Relaxed structures: Pt2CuGa

In Pt2CuGa, every Pt atom was replaced by Ni, Pd or Au. Each began in the structure of Pt2CuGa, and the atoms and the lattice relaxed within its symmetry.

Pt2CuGa (P4/mmm), relaxed in LDA (VASP):
{"group": "P4/mmm", "cell": {"a": 3.922, "c": 3.519}, "sites": [["Cu", "1a", 0, 0, 0], ["Ga", "1c", 0.5, 0.5, 0], ["Pt", "2e", 0, 0.5, 0.5]]}

Pt2CuGa (P4/mmm), relaxed in mBEEF (VASP):
{"group": "P4/mmm", "cell": {"a": 3.912, "c": 3.54}, "sites": [["Cu", "1a", 0, 0, 0], ["Ga", "1c", 0.5, 0.5, 0], ["Pt", "2e", 0, 0.5, 0.5]]}

Ni2CuGa (P4/mmm), relaxed in mBEEF (VASP):
{"group": "P4/mmm", "cell": {"a": 3.664, "c": 3.344}, "sites": [["Cu", "1a", 0, 0, 0], ["Ga", "1c", 0.5, 0.5, 0], ["Ni", "2e", 0, 0.5, 0.5]]}

Ni2CuGa (P4/mmm), relaxed in HSE06 (our DFT code):
{"group": "P4/mmm", "cell": {"a": 3.735, "c": 3.288}, "sites": [["Cu", "1a", 0, 0, 0], ["Ga", "1c", 0.5, 0.5, 0], ["Ni", "2e", 0, 0.5, 0.5]]}

Ni2CuGa (P4/mmm), relaxed in WC (SIESTA):
{"group": "P4/mmm", "cell": {"a": 3.691, "c": 3.335}, "sites": [["Cu", "1a", 0, 0, 0], ["Ga", "1c", 0.5, 0.5, 0], ["Ni", "2e", 0, 0.5, 0.5]]}

Pd2CuGa (P4/mmm), relaxed in PBEsol (our DFT code):
{"group": "P4/mmm", "cell": {"a": 3.952, "c": 3.464}, "sites": [["Cu", "1a", 0, 0, 0], ["Ga", "1c", 0.5, 0.5, 0], ["Pd", "2e", 0, 0.5, 0.5]]}

Pd2CuGa (P4/mmm), relaxed in LDA (VASP):
{"group": "P4/mmm", "cell": {"a": 3.921, "c": 3.429}, "sites": [["Cu", "1a", 0, 0, 0], ["Ga", "1c", 0.5, 0.5, 0], ["Pd", "2e", 0, 0.5, 0.5]]}

Pd2CuGa (P4/mmm), relaxed in mBEEF (VASP):
{"group": "P4/mmm", "cell": {"a": 3.958, "c": 3.451}, "sites": [["Cu", "1a", 0, 0, 0], ["Ga", "1c", 0.5, 0.5, 0], ["Pd", "2e", 0, 0.5, 0.5]]}

Pd2CuGa (P4/mmm), relaxed in HSE06 (our DFT code):
{"group": "P4/mmm", "cell": {"a": 4.02, "c": 3.441}, "sites": [["Cu", "1a", 0, 0, 0], ["Ga", "1c", 0.5, 0.5, 0], ["Pd", "2e", 0, 0.5, 0.5]]}

Pd2CuGa (P4/mmm), relaxed in WC (SIESTA):
{"group": "P4/mmm", "cell": {"a": 3.963, "c": 3.479}, "sites": [["Cu", "1a", 0, 0, 0], ["Ga", "1c", 0.5, 0.5, 0], ["Pd", "2e", 0, 0.5, 0.5]]}

Au2CuGa (P4/mmm), unstable to distortion according to a learned potential, relaxed in PBEsol (our DFT code):
{"group": "P4/mmm", "cell": {"a": 4.211, "c": 3.419}, "sites": [["Au", "2e", 0, 0.5, 0.5], ["Cu", "1a", 0, 0, 0], ["Ga", "1c", 0.5, 0.5, 0]]}

Au2CuGa (P4/mmm), unstable to distortion according to a learned potential, relaxed in LDA (VASP):
{"group": "P4/mmm", "cell": {"a": 4.178, "c": 3.388}, "sites": [["Au", "2e", 0, 0.5, 0.5], ["Cu", "1a", 0, 0, 0], ["Ga", "1c", 0.5, 0.5, 0]]}

Au2CuGa (P4/mmm), unstable to distortion according to a learned potential, relaxed in mBEEF (VASP):
{"group": "P4/mmm", "cell": {"a": 4.187, "c": 3.434}, "sites": [["Au", "2e", 0, 0.5, 0.5], ["Cu", "1a", 0, 0, 0], ["Ga", "1c", 0.5, 0.5, 0]]}

Au2CuGa (P4/mmm), unstable to distortion according to a learned potential, relaxed in HSE06 (our DFT code):
{"group": "P4/mmm", "cell": {"a": 4.306, "c": 3.373}, "sites": [["Au", "2e", 0, 0.5, 0.5], ["Cu", "1a", 0, 0, 0], ["Ga", "1c", 0.5, 0.5, 0]]}

Au2CuGa (P4/mmm), unstable to distortion according to a learned potential, relaxed in WC (SIESTA):
{"group": "P4/mmm", "cell": {"a": 4.273, "c": 3.387}, "sites": [["Au", "2e", 0, 0.5, 0.5], ["Cu", "1a", 0, 0, 0], ["Ga", "1c", 0.5, 0.5, 0]]}

Au2CuGa (P4/mmm), held on the lattice of Pt2CuGa, relaxed in r2SCAN (our DFT code):
{"group": "P4/mmm", "cell": {"a": 3.966, "c": 3.55}, "sites": [["Au", "2e", 0, 0.5, 0.5], ["Cu", "1a", 0, 0, 0], ["Ga", "1c", 0.5, 0.5, 0]]}

Au2CuGa (P4/mmm), held on the lattice of Pt2CuGa, relaxed in PBEsol (our DFT code):
{"group": "P4/mmm", "cell": {"a": 3.941, "c": 3.55}, "sites": [["Au", "2e", 0, 0.5, 0.5], ["Cu", "1a", 0, 0, 0], ["Ga", "1c", 0.5, 0.5, 0]]}

Au2CuGa (P4/mmm), held on the lattice of Pt2CuGa, relaxed in LDA (VASP):
{"group": "P4/mmm", "cell": {"a": 3.922, "c": 3.519}, "sites": [["Au", "2e", 0, 0.5, 0.5], ["Cu", "1a", 0, 0, 0], ["Ga", "1c", 0.5, 0.5, 0]]}

Au2CuGa (P4/mmm), held on the lattice of Pt2CuGa, relaxed in mBEEF (VASP):
{"group": "P4/mmm", "cell": {"a": 3.912, "c": 3.54}, "sites": [["Au", "2e", 0, 0.5, 0.5], ["Cu", "1a", 0, 0, 0], ["Ga", "1c", 0.5, 0.5, 0]]}

Au2CuGa (P4/mmm), held on the lattice of Pt2CuGa, relaxed in HSE06 (our DFT code):
{"group": "P4/mmm", "cell": {"a": 3.984, "c": 3.531}, "sites": [["Au", "2e", 0, 0.5, 0.5], ["Cu", "1a", 0, 0, 0], ["Ga", "1c", 0.5, 0.5, 0]]}

Au2CuGa (P4/mmm), held on the lattice of Pt2CuGa, relaxed in WC (SIESTA):
{"group": "P4/mmm", "cell": {"a": 3.964, "c": 3.563}, "sites": [["Au", "2e", 0, 0.5, 0.5], ["Cu", "1a", 0, 0, 0], ["Ga", "1c", 0.5, 0.5, 0]]}
